Relaxed structures: Mn4Al3

Films of Mn4Al3 were cut with (001) or (101) faces. Each has the bulk's composition, and bare surfaces. Indices refer to the conventional cell of the ordered crystal (I4/mmm). On the cubic axes of the simpler crystal in which Al and Mn aren't told apart, (001) is of the type {100} and (101) is of the type {710}. The in-plane lattice was held at the bulk's, and all atoms relaxed.

The (001) surface of Mn4Al3 (I4/mmm), 10.4 Å film, relaxed in PBEsol:
7
Lattice="2.8131 0 0 0 2.8131 0 0 0 21.4903" pbc="T T F"
Al 0 0 6.467
Mn 1.407 1.407 7.933
Mn 0 0 9.219
Al 1.407 1.407 10.745
Mn 0 0 12.271
Mn 1.407 1.407 13.557
Al 0 0 15.023

The (001) surface of Mn4Al3 (I4/mmm), 10.4 Å film, relaxed in r2SCAN:
7
Lattice="2.8306 0 0 0 2.8306 0 0 0 21.4903" pbc="T T F"
Al 0 0 6.505
Mn 1.415 1.415 7.941
Mn 0 0 9.222
Al 1.415 1.415 10.745
Mn 0 0 12.268
Mn 1.415 1.415 13.55
Al 0 0 14.986

The (101) surface of Mn4Al3 (I4/mmm), 8.4 Å film, spin-polarized, relaxed in PBEsol:
21
Lattice="2.8131 0 0 -1.4065 10.4536 0 0 0 20.9524" pbc="T T F"
Mn 1.407 1.464 6.521
Al 1.407 4.123 6.655
Mn 1.407 7.372 7.287
Al 1.407 10.053 7.567
Mn 0 2.492 8.076
Al 0 5.652 8.404
Mn 0 8.372 8.902
Mn 1.407 0.968 9.275
Al 1.407 3.679 9.649
Mn 1.407 6.883 10.093
Al 1.407 9.698 10.476
Mn 0 2.059 10.86
Al 0 5.263 11.303
Mn 0 7.974 11.677
Mn 1.407 0.57 12.05
Al 1.407 3.29 12.549
Mn 1.407 6.45 12.877
Al 1.407 9.342 13.385
Mn 0 1.57 13.665
Al 0 4.819 14.297
Mn 0 7.478 14.432
